Relaxed structures: NbMo3S7Se

Biaxial strain was applied to NbMo3S7Se in the (0001) plane. Positive strain is tensile. The atoms and the rest of the lattice relaxed, so that the only stress is the imposed one.

NbMo3S7Se (P3m1), -1% biaxial strain in the (0001) plane, relaxed in PBE+D3(BJ) (GPAW):
{"group": "P3m1", "cell": {"a": 3.17, "c": 24.213}, "sites": [["Mo", "1b", "1/3", "2/3", 0.6222], ["Mo", "1c", "2/3", "1/3", 0.374], ["Mo", "1c", "2/3", "1/3", 0.8799], ["Nb", "1b", "1/3", "2/3", 0.1264], ["S", "1b", "1/3", "2/3", 0.3097], ["S", "1b", "1/3", "2/3", 0.4384], ["S", "1b", "1/3", "2/3", 0.9435], ["S", "1c", "2/3", "1/3", 0.0599], ["S", "1c", "2/3", "1/3", 0.193], ["S", "1c", "2/3", "1/3", 0.5578], ["S", "1c", "2/3", "1/3", 0.6866], ["Se", "1b", "1/3", "2/3", 0.8086]]}

NbMo3S7Se (P3m1), -0.5% biaxial strain in the (0001) plane, relaxed in PBE+D3(BJ) (GPAW):
{"group": "P3m1", "cell": {"a": 3.186, "c": 24.171}, "sites": [["Mo", "1b", "1/3", "2/3", 0.6222], ["Mo", "1c", "2/3", "1/3", 0.3741], ["Mo", "1c", "2/3", "1/3", 0.8798], ["Nb", "1b", "1/3", "2/3", 0.1264], ["S", "1b", "1/3", "2/3", 0.3099], ["S", "1b", "1/3", "2/3", 0.4383], ["S", "1b", "1/3", "2/3", 0.9433], ["S", "1c", "2/3", "1/3", 0.06], ["S", "1c", "2/3", "1/3", 0.1928], ["S", "1c", "2/3", "1/3", 0.5579], ["S", "1c", "2/3", "1/3", 0.6865], ["Se", "1b", "1/3", "2/3", 0.8087]]}

NbMo3S7Se (P3m1), +0.5% biaxial strain in the (0001) plane, relaxed in PBE+D3(BJ) (GPAW):
{"group": "P3m1", "cell": {"a": 3.218, "c": 24.093}, "sites": [["Mo", "1b", "1/3", "2/3", 0.6223], ["Mo", "1c", "2/3", "1/3", 0.3742], ["Mo", "1c", "2/3", "1/3", 0.8797], ["Nb", "1b", "1/3", "2/3", 0.1264], ["S", "1b", "1/3", "2/3", 0.3101], ["S", "1b", "1/3", "2/3", 0.4381], ["S", "1b", "1/3", "2/3", 0.943], ["S", "1c", "2/3", "1/3", 0.0604], ["S", "1c", "2/3", "1/3", 0.1926], ["S", "1c", "2/3", "1/3", 0.5582], ["S", "1c", "2/3", "1/3", 0.6863], ["Se", "1b", "1/3", "2/3", 0.8088]]}

NbMo3S7Se (P3m1), +1% biaxial strain in the (0001) plane, relaxed in PBE+D3(BJ) (GPAW):
{"group": "P3m1", "cell": {"a": 3.234, "c": 24.054}, "sites": [["Mo", "1b", "1/3", "2/3", 0.6223], ["Mo", "1c", "2/3", "1/3", 0.3742], ["Mo", "1c", "2/3", "1/3", 0.8797], ["Nb", "1b", "1/3", "2/3", 0.1265], ["S", "1b", "1/3", "2/3", 0.3103], ["S", "1b", "1/3", "2/3", 0.438], ["S", "1b", "1/3", "2/3", 0.9428], ["S", "1c", "2/3", "1/3", 0.0605], ["S", "1c", "2/3", "1/3", 0.1925], ["S", "1c", "2/3", "1/3", 0.5583], ["S", "1c", "2/3", "1/3", 0.6862], ["Se", "1b", "1/3", "2/3", 0.8089]]}

NbMo3S7Se (P3m1), +1% biaxial strain in the (0001) plane, other dimensions held, relaxed in PBE+D3(BJ) (GPAW):
{"group": "P3m1", "cell": {"a": 3.234, "c": 24.128}, "sites": [["Mo", "1b", "1/3", "2/3", 0.6223], ["Mo", "1c", "2/3", "1/3", 0.3741], ["Mo", "1c", "2/3", "1/3", 0.8797], ["Nb", "1b", "1/3", "2/3", 0.1264], ["S", "1b", "1/3", "2/3", 0.3104], ["S", "1b", "1/3", "2/3", 0.4378], ["S", "1b", "1/3", "2/3", 0.9427], ["S", "1c", "2/3", "1/3", 0.0607], ["S", "1c", "2/3", "1/3", 0.1923], ["S", "1c", "2/3", "1/3", 0.5585], ["S", "1c", "2/3", "1/3", 0.686], ["Se", "1b", "1/3", "2/3", 0.8091]]}
